Relaxed structures: Al4P3As

In Al4P3As, one As atom in 4 was replaced by Si or Sb. All runs used one cell of 32 atoms, in which the atoms and the lattice relaxed.

Al4P3As (P3m1), relaxed in r2SCAN (VASP):
{"group": "P3m1", "cell": {"a": 3.898, "c": 12.806}, "sites": [["Al", "1b", "1/3", "2/3", 0.2516], ["Al", "1b", "1/3", "2/3", 0.7445], ["Al", "1c", "2/3", "1/3", 0.0053], ["Al", "1c", "2/3", "1/3", 0.4982], ["As", "1c", "2/3", "1/3", 0.8133], ["P", "1b", "1/3", "2/3", 0.0657], ["P", "1b", "1/3", "2/3", 0.559], ["P", "1c", "2/3", "1/3", 0.3124]]}

Al4P3As (P3m1), relaxed in PBEsol+D3(BJ) (GPAW):
{"group": "P3m1", "cell": {"a": 3.871, "c": 12.704}, "sites": [["Al", "1a", 0, 0, 0.2558], ["Al", "1a", 0, 0, 0.7483], ["Al", "1c", "2/3", "1/3", 0.5018], ["Al", "1c", "2/3", "1/3", 0.9943], ["As", "1c", "2/3", "1/3", 0.1864], ["P", "1a", 0, 0, 0.4414], ["P", "1a", 0, 0, 0.9342], ["P", "1c", "2/3", "1/3", 0.6877]]}

Al4P3As (P3m1), relaxed in rMS-RPBEl (VASP):
{"group": "P3m1", "cell": {"a": 3.929, "c": 12.895}, "sites": [["Al", "1a", 0, 0, 0.2557], ["Al", "1a", 0, 0, 0.7483], ["Al", "1c", "2/3", "1/3", 0.5018], ["Al", "1c", "2/3", "1/3", 0.9944], ["As", "1c", "2/3", "1/3", 0.1867], ["P", "1a", 0, 0, 0.4413], ["P", "1a", 0, 0, 0.9342], ["P", "1c", "2/3", "1/3", 0.6876]]}

Si substituting for As in Al4P3As (P3m1), 1 in 4, spin-polarized, relaxed in r2SCAN (VASP):
{"group": "P3m1", "cell": {"a": 7.771, "c": 12.897}, "sites": [["Al", "1a", 0, 0, 0.5028], ["Al", "1a", 0, 0, 0.9938], ["Al", "1c", "2/3", "1/3", 0.2557], ["Al", "1c", "2/3", "1/3", 0.7496], ["Al", "3d", 0.0013, 0.5006, 0.9936], ["Al", "3d", 0.165, 0.3301, 0.2591], ["Al", "3d", 0.167, 0.334, 0.748], ["Al", "3d", 0.5005, 0.001, 0.5031], ["As", "3d", 0.001, 0.5005, 0.1857], ["P", "1a", 0, 0, 0.6873], ["P", "1c", "2/3", "1/3", 0.4401], ["P", "1c", "2/3", "1/3", 0.9345], ["P", "3d", 0.167, 0.3339, 0.9321], ["P", "3d", 0.1672, 0.3345, 0.4426], ["P", "3d", 0.5005, 0.001, 0.6873], ["Si", "1a", 0, 0, 0.182]]}

Si substituting for As in Al4P3As (P3m1), 1 in 4, spin-polarized, relaxed in PBEsol (VASP):
{"group": "P3m1", "cell": {"a": 7.769, "c": 12.893}, "sites": [["Al", "1a", 0, 0, 0.5029], ["Al", "1a", 0, 0, 0.9934], ["Al", "1c", "2/3", "1/3", 0.2555], ["Al", "1c", "2/3", "1/3", 0.7497], ["Al", "3d", 0.0014, 0.5007, 0.9933], ["Al", "3d", 0.1645, 0.329, 0.2595], ["Al", "3d", 0.167, 0.3341, 0.7478], ["Al", "3d", 0.5006, 0.0012, 0.5032], ["As", "3d", 0.0017, 0.5008, 0.1855], ["P", "1a", 0, 0, 0.6874], ["P", "1c", "2/3", "1/3", 0.4401], ["P", "1c", "2/3", "1/3", 0.9346], ["P", "3d", 0.1669, 0.3338, 0.9319], ["P", "3d", 0.1673, 0.3345, 0.443], ["P", "3d", 0.5006, 0.0012, 0.6874], ["Si", "1a", 0, 0, 0.1815]]}

Si substituting for As in Al4P3As (P3m1), 1 in 4, spin-polarized, relaxed in PBEsol+D3(BJ) (GPAW):
{"group": "P3m1", "cell": {"a": 7.711, "c": 12.806}, "sites": [["Al", "1a", 0, 0, 0.503], ["Al", "1a", 0, 0, 0.9931], ["Al", "1c", "2/3", "1/3", 0.2554], ["Al", "1c", "2/3", "1/3", 0.75], ["Al", "3d", 0.0014, 0.5007, 0.9935], ["Al", "3d", 0.1643, 0.3286, 0.2596], ["Al", "3d", 0.167, 0.3341, 0.7478], ["Al", "3d", 0.5007, 0.0014, 0.5033], ["As", "3d", 0.0019, 0.501, 0.1854], ["P", "1a", 0, 0, 0.6874], ["P", "1c", "2/3", "1/3", 0.4399], ["P", "1c", "2/3", "1/3", 0.9347], ["P", "3d", 0.167, 0.3339, 0.9319], ["P", "3d", 0.1673, 0.3345, 0.4431], ["P", "3d", 0.5007, 0.0013, 0.6874], ["Si", "1a", 0, 0, 0.1811]]}

Si substituting for As in Al4P3As (P3m1), 1 in 4, spin-polarized, relaxed in rMS-RPBEl (VASP):
{"group": "P3m1", "cell": {"a": 7.831, "c": 12.985}, "sites": [["Al", "1a", 0, 0, 0.5028], ["Al", "1a", 0, 0, 0.9938], ["Al", "1c", "2/3", "1/3", 0.2557], ["Al", "1c", "2/3", "1/3", 0.7496], ["Al", "3d", 0.0014, 0.5007, 0.9932], ["Al", "3d", 0.1648, 0.3296, 0.2594], ["Al", "3d", 0.167, 0.334, 0.7477], ["Al", "3d", 0.5005, 0.0011, 0.5031], ["As", "3d", 0.0013, 0.5006, 0.1857], ["P", "1a", 0, 0, 0.6873], ["P", "1c", "2/3", "1/3", 0.4402], ["P", "1c", "2/3", "1/3", 0.9345], ["P", "3d", 0.1669, 0.3338, 0.9319], ["P", "3d", 0.1672, 0.3345, 0.4429], ["P", "3d", 0.5005, 0.0011, 0.6873], ["Si", "1a", 0, 0, 0.1821]]}

Sb substituting for As in Al4P3As (P3m1), 1 in 4, relaxed in r2SCAN (VASP):
{"group": "P3m1", "cell": {"a": 7.838, "c": 12.884}, "sites": [["Al", "1a", 0, 0, 0.5013], ["Al", "1a", 0, 0, 0.9821], ["Al", "1c", "2/3", "1/3", 0.2559], ["Al", "1c", "2/3", "1/3", 0.7502], ["Al", "3d", 0.0009, 0.5004, 0.9945], ["Al", "3d", 0.1674, 0.3348, 0.7466], ["Al", "3d", 0.1739, 0.3477, 0.2599], ["Al", "3d", 0.5006, 0.0012, 0.5034], ["As", "3d", 0.5002, 0.0003, 0.1867], ["P", "1a", 0, 0, 0.6871], ["P", "1c", "2/3", "1/3", 0.441], ["P", "1c", "2/3", "1/3", 0.9358], ["P", "3d", 0.1678, 0.3356, 0.444], ["P", "3d", 0.1683, 0.3366, 0.9312], ["P", "3d", 0.5009, 0.0018, 0.6878], ["Sb", "1a", 0, 0, 0.1843]]}

Sb substituting for As in Al4P3As (P3m1), 1 in 4, relaxed in PBEsol (VASP):
{"group": "P3m1", "cell": {"a": 7.838, "c": 12.868}, "sites": [["Al", "1a", 0, 0, 0.5013], ["Al", "1a", 0, 0, 0.9814], ["Al", "1c", "2/3", "1/3", 0.256], ["Al", "1c", "2/3", "1/3", 0.7502], ["Al", "3d", 0.0009, 0.5005, 0.9942], ["Al", "3d", 0.1674, 0.3348, 0.7463], ["Al", "3d", 0.1738, 0.3476, 0.2602], ["Al", "3d", 0.5007, 0.0014, 0.5035], ["As", "3d", 0.5002, 0.0004, 0.1865], ["P", "1a", 0, 0, 0.6873], ["P", "1c", "2/3", "1/3", 0.4412], ["P", "1c", "2/3", "1/3", 0.9359], ["P", "3d", 0.1678, 0.3356, 0.4445], ["P", "3d", 0.1684, 0.3369, 0.931], ["P", "3d", 0.501, 0.002, 0.688], ["Sb", "1a", 0, 0, 0.1839]]}

Sb substituting for As in Al4P3As (P3m1), 1 in 4, relaxed in PBEsol+D3(BJ) (GPAW):
{"group": "P3m1", "cell": {"a": 7.778, "c": 12.772}, "sites": [["Al", "1a", 0, 0, 0.5012], ["Al", "1a", 0, 0, 0.9816], ["Al", "1c", "2/3", "1/3", 0.2559], ["Al", "1c", "2/3", "1/3", 0.7504], ["Al", "3d", 0.001, 0.5005, 0.9942], ["Al", "3d", 0.1674, 0.3348, 0.7463], ["Al", "3d", 0.1736, 0.3471, 0.2602], ["Al", "3d", 0.5008, 0.0016, 0.5034], ["As", "3d", 0.5002, 0.0005, 0.1863], ["P", "1a", 0, 0, 0.6873], ["P", "1c", "2/3", "1/3", 0.4411], ["P", "1c", "2/3", "1/3", 0.9361], ["P", "3d", 0.1678, 0.3355, 0.4445], ["P", "3d", 0.1685, 0.3369, 0.9312], ["P", "3d", 0.501, 0.0021, 0.6881], ["Sb", "1a", 0, 0, 0.1837]]}

Sb substituting for As in Al4P3As (P3m1), 1 in 4, relaxed in rMS-RPBEl (VASP):
{"group": "P3m1", "cell": {"a": 7.899, "c": 12.971}, "sites": [["Al", "1a", 0, 0, 0.5013], ["Al", "1a", 0, 0, 0.982], ["Al", "1c", "2/3", "1/3", 0.256], ["Al", "1c", "2/3", "1/3", 0.7501], ["Al", "3d", 0.0009, 0.5005, 0.9942], ["Al", "3d", 0.1674, 0.3348, 0.7464], ["Al", "3d", 0.1737, 0.3475, 0.2601], ["Al", "3d", 0.5006, 0.0013, 0.5034], ["As", "3d", 0.5001, 0.0003, 0.1868], ["P", "1a", 0, 0, 0.6872], ["P", "1c", "2/3", "1/3", 0.4412], ["P", "1c", "2/3", "1/3", 0.9358], ["P", "3d", 0.1678, 0.3356, 0.4442], ["P", "3d", 0.1683, 0.3366, 0.9311], ["P", "3d", 0.5009, 0.0018, 0.6879], ["Sb", "1a", 0, 0, 0.1844]]}
